Computed properties of Tl5RbCl5Br (Pmmm)

Tl5RbCl5Br was derived from Cs5RbCl5Br (Pmmm; itself made from CsCl by substitution) by replacing Cs by Tl.

Method
Our DFT code relaxed the cell in PBE, with our DFT code's soft PAW datasets, plane waves to 420 eV, Gaussian smearing of 0.02 eV. That geometry also served for the hybrid HSE06@PBE (GPAW). A copy was also relaxed with the machine-learned potential PET-OMAD-S.

Computing times, on virtual CPUs of a shared Intel Xeon (Granite Rapids) server
Method | k-points | One run
PBE (our DFT code) | 5×4×2 | 85 s on 1 CPU
r2SCAN+rVV10 (our DFT code) | 5×4×2 | 2.4 min on 2 CPUs
HSE06@PBE (GPAW) | 3×2×1 | not given
PET-OMAD-S | n/a | under 1 s on 1 CPU
One run is the wall time to compute the 12-atom cell from scratch, at fixed geometry with those k-points, plus any analysis of its bands, orbitals and charges, which differs between methods.

The HSE06@PBE k-mesh misses a band edge, which was reached by a step of 0.51 eV along the PBE bands. Spin-orbit coupling is left out of the properties listed below, though the crystal holds Tl. The formation energy's elemental references include the Br2 molecule.

Structure
{"space_group": "Pmmm (No. 47)", "abc_angstrom": [4.657, 6.637, 13.986], "angles": [90, 90, 90], "sites": [["Cl", "1e", 0, 0.5, 0], ["Cl", "2s", 0.5, 0, 0.1633], ["Cl", "2r", 0, 0.5, 0.3279], ["Br", "1d", 0.5, 0, 0.5], ["Rb", "1h", 0.5, 0.5, 0.5], ["Tl", "1a", 0, 0, 0], ["Tl", "2t", 0.5, 0.5, 0.1644], ["Tl", "2q", 0, 0, 0.3244]]}

Properties
Property | Method and value
Band gap (eV) | PBE gives 2.62, HSE06@PBE gives 3.37
Formation energy (eV/atom) | PBE gives −1.188, PET-OMAD-S gives −1.109
Volume per atom (Å³) | PBE gives 36.02, PET-OMAD-S gives 32.86
Bulk modulus (GPa) | PBE gives 17, PET-OMAD-S gives 21

In PBE the gap is nearly direct; the valence edge is mainly Cl p, Tl s and Br p; the conduction edge is mainly Tl p.

Stability
At 0 K, PBE finds a vibration that is very soft or unstable, though local-orbital LDA in the program SIESTA finds no imaginary vibration at the zone centre.